Relaxed structures: CdCoO2

In CdCoO2, the spins of the Co atoms were started parallel, alternating in sign from one plane of Co to the next, or absent. Indices refer to the conventional cell of the ordered crystal (Pmc21). The atoms, the lattice and the sizes of the moments relaxed in each state.

CdCoO2 (Pmc21), spins ferromagnetic, relaxed in PBEsol (Quantum ESPRESSO) (doubtful):
{"group": "Pmc2_1", "cell": {"a": 3.355, "b": 5.775, "c": 5.575}, "sites": [["Cd", "2a", 0, 0.329, 0.9888], ["Co", "2b", 0.5, 0.1531, 0.4994], ["O", "2a", 0, 0.3, 0.592], ["O", "2b", 0.5, 0.1399, 0.1592]]}

CdCoO2 (started in Pmc21), spins alternating (001) planes, relaxed in PBEsol (Quantum ESPRESSO) (doubtful):
{"group": "Pm", "cell": {"a": 5.512, "b": 3.313, "c": 5.926, "beta": 90.01}, "sites": [["Cd", "1a", 0.006, 0, 0.3303], ["Cd", "1a", 0.506, 0, 0.6697], ["Co", "1b", 0.0009, 0.5, 0.8437], ["Co", "1b", 0.5009, 0.5, 0.1563], ["O", "1a", 0.4097, 0, 0.3066], ["O", "1a", 0.9097, 0, 0.6934], ["O", "1b", 0.344, 0.5, 0.8693], ["O", "1b", 0.844, 0.5, 0.1307]]}

CdCoO2 (Pmc21), spins alternating (100) planes, relaxed in PBEsol (Quantum ESPRESSO):
{"group": "Pmc2_1", "cell": {"a": 3.311, "b": 5.936, "c": 5.491}, "sites": [["Cd", "2a", 0, 0.3343, 0.0049], ["Co", "2b", 0.5, 0.1534, 0.4977], ["O", "2a", 0, 0.3002, 0.4116], ["O", "2b", 0.5, 0.136, 0.8465]]}
